Computed properties of Sr2IrCu (R3m)

This crystal was derived from Sr2IrNi (R3m) by replacing Ni by Cu.

We optimised the atoms and lattice with plane-wave r2SCAN in VASP, keeping the symmetry. For comparison we relaxed it with PBEsol (Quantum ESPRESSO) and the machine-learned potential PET-OMat-S.

Computing times, on virtual CPUs of a shared Intel Xeon server
Method | k-points | One run
r2SCAN (VASP) | 10×10×10 | not given
r2SCAN (GPAW) | 10×10×10 | 12 min on 6 CPUs
PBEsol (Quantum ESPRESSO) | 10×10×10 | not given
PET-OMat-S | n/a | under 1 s on 1 CPU
One run is the wall time to compute the 4-atom cell from scratch, at fixed geometry with those k-points, plus any analysis of its bands, orbitals and charges, which differs between methods.

The Fermi velocity is from interpolated bands, which at times puts it 10 to 20% too low. The density of states is a broadened average over interpolated bands, and can be 20% or more from the value at the Fermi level itself.

data_Sr2IrCu
_symmetry_space_group_name_H-M 'R3m'
_symmetry_Int_Tables_number 160
_cell_length_a 4.277
_cell_length_b 4.277
_cell_length_c 23.614
_cell_angle_alpha 90
_cell_angle_beta 90
_cell_angle_gamma 120
loop_
_atom_site_label
_atom_site_fract_x
_atom_site_fract_y
_atom_site_fract_z
Cu1 0 0 0.5847
Sr1 0 0 0.0004
Sr2 0 0 0.8354
Ir1 0 0 0.2511

Formation energy (eV/atom): r2SCAN gives −0.213, PBEsol gives −0.130, PET-OMat-S gives −0.172
Volume per atom (Å³): r2SCAN gives 31.18, PBEsol gives 29.86, PET-OMat-S gives 30.98
Bulk modulus (GPa): PET-OMat-S gives 37
Density of states at E_F (states/eV per atom): r2SCAN gives 0.56, PBEsol gives 0.57
Mean Fermi velocity (10⁵ m/s): r2SCAN gives 2.6, PBEsol gives 2.4

It has no band gap in r2SCAN, and the states at the Fermi level are mainly Ir d and Cu d.

At 0 K, PET-OMat-S finds no imaginary vibration in a supercell of 16 atoms.